Computed properties of Ca2In2Bi3 (C2/m)

The starting structure is a calculated one from the Alexandria database (agm005555003).

How was it computed?
Structure relaxed by r2SCAN in our DFT code. Relaxed separately: PBEsol (our DFT code).

Computing times, on virtual CPUs of a shared Intel Xeon server
Method | k-points | One run
r2SCAN (our DFT code) | 9×9×4 | 1.9 min on 2 CPUs
r2SCAN (VASP) | 9×9×4 | not given
PBEsol (our DFT code) | 9×9×4 | 2.3 min on 1 CPU
r2SCAN+D3(BJ)+SOC (our DFT code) | 9×9×4 | 2.3 min on 4 CPUs
HSE03 (our DFT code) | 9×9×4 | 92 s on 12 CPUs
HSE06 (our DFT code) | 9×9×4 | 1.8 min on 12 CPUs
One run is the wall time to compute the 7-atom cell from scratch, at fixed geometry with those k-points, plus any analysis of its bands, orbitals and charges, which differs between methods.

The density of states is a broadened average over interpolated bands, and can be 20% or more from the value at the Fermi level itself.

Where are the atoms?
The crystal is monoclinic (C2/m). Its primitive cell in POSCAR format:
Ca2In2Bi3
1.0
4.1857 -2.543 -0.0216
4.1857 2.543 -0.0216
-2.6902 0 11.0996
Ca In Bi
2 2 3
Direct
0.3812 0.3812 0.1341
0.6188 0.6188 0.8659
0.1471 0.1471 0.406
0.8529 0.8529 0.594
0 0 0
0.2252 0.2252 0.6834
0.7748 0.7748 0.3166

What does the calculation predict?
Property | Method and value
Formation energy (eV/atom) | r2SCAN gives −0.512, PBEsol gives −0.407
Volume per atom (Å³) | r2SCAN gives 33.71, PBEsol gives 32.15
Density of states at E_F (states/eV per atom) | r2SCAN gives 0.23, PBEsol gives 0.31
Highest phonon at Γ (cm⁻¹) | PBEsol gives 154

It has no band gap in r2SCAN, and the states at the Fermi level are mainly Bi p and In s. It has none in HSE03 or HSE06 either.

What is known of its stability?
At 0 K, PBEsol finds almost no stiffness against one strain. The machine-learned potential PET-OMAD-S relaxes the crystal into a higher symmetry, or very nearly so.